Relaxed structures: Ge8SSe5Te2

In Ge8SSe5Te2, one Ge atom in 16 (site 6 of 8) was replaced by Ga or Sb. All runs used one cell of 32 atoms, in which the atoms and the lattice relaxed.

Ge8SSe5Te2 (Pm), relaxed in r2SCAN+rVV10:
{"group": "Pm", "cell": {"a": 9.124, "b": 3.87, "c": 12.018, "beta": 112.09}, "sites": [["Ge", "1a", 0.0237, 0, 0.1227], ["Ge", "1a", 0.0993, 0, 0.632], ["Ge", "1a", 0.5099, 0, 0.1293], ["Ge", "1a", 0.6224, 0, 0.6299], ["Ge", "1b", 0.0027, 0.5, 0.8729], ["Ge", "1b", 0.3803, 0.5, 0.3696], ["Ge", "1b", 0.507, 0.5, 0.8816], ["Ge", "1b", 0.8731, 0.5, 0.3839], ["S", "1a", 0.1555, 0, 0.844], ["Se", "1a", 0.1846, 0, 0.3461], ["Se", "1a", 0.6756, 0, 0.3552], ["Se", "1a", 0.6769, 0, 0.8534], ["Se", "1b", 0.3332, 0.5, 0.1449], ["Se", "1b", 0.8169, 0.5, 0.6499], ["Te", "1b", 0.313, 0.5, 0.6416], ["Te", "1b", 0.8258, 0.5, 0.143]]}

Ge8SSe5Te2 (Pm), relaxed in rVV10:
{"group": "Pm", "cell": {"a": 9.05, "b": 4.009, "c": 12.276, "beta": 111.28}, "sites": [["Ge", "1a", 0.011, 0, 0.8725], ["Ge", "1a", 0.3722, 0, 0.3669], ["Ge", "1a", 0.5057, 0, 0.8775], ["Ge", "1a", 0.8687, 0, 0.3815], ["Ge", "1b", 0.0221, 0.5, 0.125], ["Ge", "1b", 0.1044, 0.5, 0.6348], ["Ge", "1b", 0.5056, 0.5, 0.1316], ["Ge", "1b", 0.6295, 0.5, 0.6339], ["S", "1b", 0.171, 0.5, 0.847], ["Se", "1a", 0.3198, 0, 0.1407], ["Se", "1a", 0.8274, 0, 0.6486], ["Se", "1b", 0.1729, 0.5, 0.3488], ["Se", "1b", 0.667, 0.5, 0.3579], ["Se", "1b", 0.6865, 0.5, 0.857], ["Te", "1a", 0.321, 0, 0.6362], ["Te", "1a", 0.8152, 0, 0.1401]]}

Ga substituting for Ge (site 6 of 8) in Ge8SSe5Te2 (Pm), 1 in 16, relaxed in r2SCAN+rVV10:
32
Lattice="0 -7.6928 0 9.2637 0 0.0813 -4.5239 3.8464 10.9102" pbc="T T T"
Ge 4.094 -3.798 1.26
Ge 4.094 -0.048 1.26
Ge -0.293 -3.865 1.359
Ge -0.293 0.018 1.359
Se 2.446 -5.77 1.525
Se 2.398 -1.923 1.583
Te 7.064 -5.77 1.671
Te 7.103 -1.923 1.671
Se 0.198 -3.865 3.837
Se 4.637 -3.835 3.809
Se 0.198 0.019 3.837
Se 4.637 -0.012 3.809
Ge 1.906 -5.77 4.064
Ge 1.867 -1.923 4.118
Ge 6.261 -5.77 4.309
Ge 6.282 -1.923 4.314
Ge -1.91 -3.855 6.881
Ge 2.91 -3.843 6.909
Ge -1.91 0.009 6.881
Ge 2.91 -0.003 6.909
Te -0.013 -1.923 7.06
Se 4.617 -1.923 7.108
Se 4.598 1.923 7.123
Te -0.036 1.923 7.186
S -2.464 -3.841 9.21
S -2.464 -0.006 9.21
Se 2.446 -3.819 9.402
Se 2.446 -0.027 9.402
Ge 5.258 -1.923 9.607
Ge 5.285 1.923 9.605
Ge 0.789 -1.923 9.711
Ga 0.775 1.923 9.873

Ga substituting for Ge (site 6 of 8) in Ge8SSe5Te2 (Pm), 1 in 16, relaxed in rVV10 (doubtful: it relaxed to a cell whose proportions differ from the given one's by over 8%):
32
Lattice="0 -8.0296 0 8.8888 0 0.1348 -4.2832 4.0148 11.5206" pbc="T T T"
Ge -0.37 -4.016 1.46
Ge -0.37 0.001 1.46
Se 2.164 -6.022 1.609
Ge 3.88 -4.02 1.594
Se 2.16 -2.007 1.62
Ge 3.88 0.006 1.594
Te 6.572 -6.022 1.708
Te 6.58 -2.007 1.701
Se -0.098 -4.012 4.03
Se -0.098 -0.003 4.03
Se 4.266 -4.014 4.212
Ge 1.633 -2.007 4.227
Se 4.266 -0.001 4.212
Ge 1.599 -6.022 4.266
Ge 5.989 -6.022 4.489
Ge 5.999 -2.007 4.479
Te 0.272 -2.007 7.329
Te 0.278 2.007 7.267
Ge -1.685 -4.026 7.386
Ge -1.685 0.011 7.386
Ge 2.942 -4.017 7.511
Se 4.719 -2.007 7.506
Ge 2.942 0.002 7.511
Se 4.7 2.007 7.538
S -2.032 -4.03 9.79
S -2.032 0.016 9.79
Se 2.584 -3.975 10.031
Ge -3.66 -2.007 9.988
Se 2.584 -0.039 10.031
Ge -3.598 2.007 10.012
Ge 0.891 -2.007 10.163
Ga 0.64 2.007 10.289

Sb substituting for Ge (site 6 of 8) in Ge8SSe5Te2 (Pm), 1 in 16, relaxed in r2SCAN+rVV10:
32
Lattice="0 -7.7674 0 8.8793 0 0.0153 -4.4243 3.8837 11.3512" pbc="T T T"
Ge -0.305 -3.892 1.398
Ge -0.305 0.008 1.398
Ge 3.994 -3.884 1.54
Ge 3.994 0 1.54
Se 2.314 -5.826 1.649
Te 6.66 -5.826 1.608
Te 6.678 -1.942 1.65
Se 2.307 -1.942 1.688
Se 0.075 -3.887 3.908
Se 0.075 0.003 3.908
Se 4.428 -3.884 4.076
Se 4.428 0 4.076
Ge 1.754 -5.826 4.177
Ge 1.755 -1.942 4.196
Ge 6.123 -5.826 4.322
Ge 6.097 -1.942 4.376
Ge -1.959 -3.881 7.146
Ge 2.709 -3.894 7.149
Ge -1.959 -0.003 7.146
Ge 2.709 0.01 7.149
Te -0.032 1.942 7.158
Te -0.045 -1.942 7.261
Se 4.393 1.942 7.42
Se 4.377 -1.942 7.461
S -2.283 -3.91 9.565
S -2.283 0.026 9.565
Se 2.231 -3.84 9.701
Se 2.231 -0.044 9.701
Ge -3.774 -1.942 9.948
Ge -3.834 1.942 9.912
Ge 0.477 -1.942 9.974
Sb 0.488 1.942 10.066

Sb substituting for Ge (site 6 of 8) in Ge8SSe5Te2 (Pm), 1 in 16, relaxed in rVV10:
32
Lattice="0 -8.0447 0 8.906 0 0.0346 -4.4133 4.0223 11.5692" pbc="T T T"
Ge -0.333 -4.032 1.443
Ge -0.333 0.01 1.443
Se 2.234 -6.034 1.636
Te 6.616 -6.034 1.635
Ge 3.954 -4.019 1.588
Ge 3.954 -0.003 1.588
Se 2.223 -2.011 1.667
Te 6.638 -2.011 1.68
Se -0.013 -4.028 4.021
Se -0.013 0.006 4.021
Ge 1.714 -6.034 4.235
Se 4.364 -4.023 4.204
Se 4.364 0 4.204
Ge 1.711 -2.011 4.25
Ge 6.108 -6.034 4.42
Ge 6.076 -2.011 4.471
Ge -1.914 -4.008 7.303
Ge 2.799 -4.026 7.315
Ge -1.914 -0.014 7.303
Ge 2.799 0.004 7.315
Te 0.049 2.011 7.28
Te 0.054 -2.011 7.359
Se 4.508 -2.011 7.609
Se 4.515 2.011 7.563
S -2.17 -4.045 9.779
S -2.17 0.023 9.779
Se 2.321 -3.973 9.925
Se 2.321 -0.049 9.925
Ge -3.755 2.011 10.102
Ge -3.696 -2.011 10.156
Ge 0.515 -2.011 10.151
Sb 0.545 2.011 10.225
